Magnetic moments of Nb2Co3Ge (P63/mmc)

The starting structure is Materials Project mp-1220720.

Method
VASP relaxed the atoms and the lattice in PBE, with PBE PAW potentials (Co, Ge_d, Nb_pv), a 520 eV cutoff, Gaussian smearing of 0.1 eV and 6×6×4 k-points along the computed cell's own vectors. The spins are collinear and spin–orbit coupling is left out, so no moment has an orbital part. An atom's moment is the part within a sphere round it, so the atoms' moments needn't add up to the cell's.

Computing times, on virtual CPUs of a shared server
Method | k-points | Work | Runs | Total CPU time
PBE (VASP) | 6×6×4 | 1 cell of 12 atoms, relaxed | 5 | 5.2 h
A total includes any relaxation, mostly from another method's geometry, and further runs for band edges, spin states, other properties or references, whose cells and meshes can differ.

The PBE formation energy is against the pure elements, each relaxed by the same method, and has no fitted corrections. In a test on known compounds, such values lay typically 0.05 eV per atom from measured enthalpies, and over 0.18 in one case of ten. It doesn't show whether the crystal is stable against other compounds.

Results
Net spin moment of the 12-atom cell: PBE gives 0.00 μB
Formation energy: PBE gives −0.311 eV/atom
Volume: PBE gives 13.29 Å³ per atom

In PBE the state given has no atom with a moment of 0.1 μB or more, and no gap or one of under 0.1 eV. Its spins started with sizes of 2.5 μB on Co. The crystal was first relaxed from a start with parallel spins, and two other patterns of signs were then tried at that geometry. Both ended with much the same moments as the first. An order that wasn't tried may lie lower. The relaxation kept the symmetry of the atoms and their starting spins. Any distortions of under 0.02 Å were then averaged out.

Structure
The crystal is hexagonal (P63/mmc). Its 12-atom cell in extended XYZ format, in Å:
12
Lattice="4.9052 0 0 -2.4526 4.248 0 0 0 7.6533" pbc="T T T"
Co 0 1.464 5.74
Co 1.184 3.516 5.74
Co -1.184 3.516 5.74
Co 2.453 2.784 1.913
Co 1.268 0.732 1.913
Co 3.637 0.732 1.913
Ge 0 0 0
Ge 0 0 3.827
Nb 2.453 1.416 7.183
Nb 0 2.832 0.47
Nb 0 2.832 3.357
Nb 2.453 1.416 4.297

Spin moments in μB, in the same order of atoms:
PBE: 0.00 0.00 0.00 0.00 0.00 0.00 0.00 0.00 0.00 0.00 0.00 0.00